Orthorhombic Au3Cu5 from first principles

The starting structure is a calculated one from the Alexandria database (agm003264510).

r2SCAN: meta-GGA DFT (our DFT code), gave the structure
HSE06: hybrid DFT (our DFT code), relaxed for itself
PBEsol: plane-wave DFT (our DFT code), relaxed for itself
PET-MAD-S 1.6: machine-learned potential, relaxed for itself

Computing times, on virtual CPUs of a shared AMD EPYC server
Method | k-points | One run
r2SCAN (our DFT code) | 7×7×10 | 74 s on 1 CPU
PBEsol (our DFT code) | 7×7×10 | 48 s on 1 CPU
SCAN (VASP) | 7×7×10 | not given
MS1 (VASP) | 7×7×10 | not given
HISS (our DFT code) | 6×6×8 | 49 s on 6 CPUs
HSE06 (our DFT code) | 6×6×8 | 50 s on 6 CPUs
PET-MAD-S 1.6 | n/a | under 1 s on 1 CPU
One run is the wall time to compute the 8-atom cell from scratch, at fixed geometry with those k-points, plus any analysis of its bands, orbitals and charges, which differs between methods.

HSE06 tends to make a metal's bands too wide and its moments too large, so a GGA is often nearer to measurement. The density of states is a broadened average over interpolated bands, and can be 20% or more from the value at the Fermi level itself.

Formation energy (eV/atom): r2SCAN gives −0.039, HSE06 gives −0.074, PBEsol gives −0.041, PET-MAD-S 1.6 gives −0.033
Volume per atom (Å³): r2SCAN gives 13.83, HSE06 gives 14.16, PBEsol gives 13.56, PET-MAD-S 1.6 gives 13.91
Bulk modulus (GPa): PBEsol gives 171, PET-MAD-S 1.6 gives 138
Density of states within 0.4 eV of E_F (states/eV per atom): r2SCAN gives 0.28, HSE06 gives 0.23, PBEsol gives 0.29
Shear modulus (GPa): PBEsol gives 48, PET-MAD-S 1.6 gives 43
Debye temperature from elasticity (K): PBEsol gives 261, PET-MAD-S 1.6 gives 247

It has no band gap in r2SCAN. It has none in HISS or HSE06 either. The force field EAM disagrees on the shear modulus, giving 26 GPa.

At 0 K, r2SCAN finds no imaginary vibration at the zone centre.

The crystal is orthorhombic (Cmmm). Its primitive cell in fractional coordinates:
a, b, c = 5.373, 5.373, 3.833 Å; α, β, γ = 90°, 90°, 91.86°
Cu 0 0 0
Cu 0 0.5 0
Cu 0.5 0 0
Cu 0.2509 0.2509 0.5
Cu 0.7491 0.7491 0.5
Au 0.5 0.5 0
Au 0.7651 0.2349 0.5
Au 0.2349 0.7651 0.5